Relaxed structures: CoAl2

In CoAl2, every Co atom was replaced by Ni or Pt. Each began in the structure of CoAl2, and the atoms and the lattice relaxed within its symmetry.

NiAl2 (I4/mmm), unstable to distortion according to a learned potential, relaxed in PBE (VASP):
{"group": "I4/mmm", "cell": {"a": 3.185, "c": 7.996}, "sites": [["Al", "4e", 0, 0, 0.1584], ["Ni", "2b", 0, 0, 0.5]]}

PtAl2 (I4/mmm), unstable to distortion according to a learned potential, relaxed in PBE (VASP):
{"group": "I4/mmm", "cell": {"a": 3.412, "c": 7.904}, "sites": [["Al", "4e", 0, 0, 0.1623], ["Pt", "2b", 0, 0, 0.5]]}

PtAl2 (I4/mmm), held on the lattice of CoAl2, relaxed in PBE (VASP):
{"group": "I4/mmm", "cell": {"a": 3.044, "c": 8.347}, "sites": [["Al", "4e", 0, 0, 0.1629], ["Pt", "2b", 0, 0, 0.5]]}

PtAl2 (I4/mmm), held on the lattice of CoAl2, relaxed in PBEsol (our DFT code):
{"group": "I4/mmm", "cell": {"a": 3.013, "c": 8.297}, "sites": [["Al", "4e", 0, 0, 0.1629], ["Pt", "2b", 0, 0, 0.5]]}
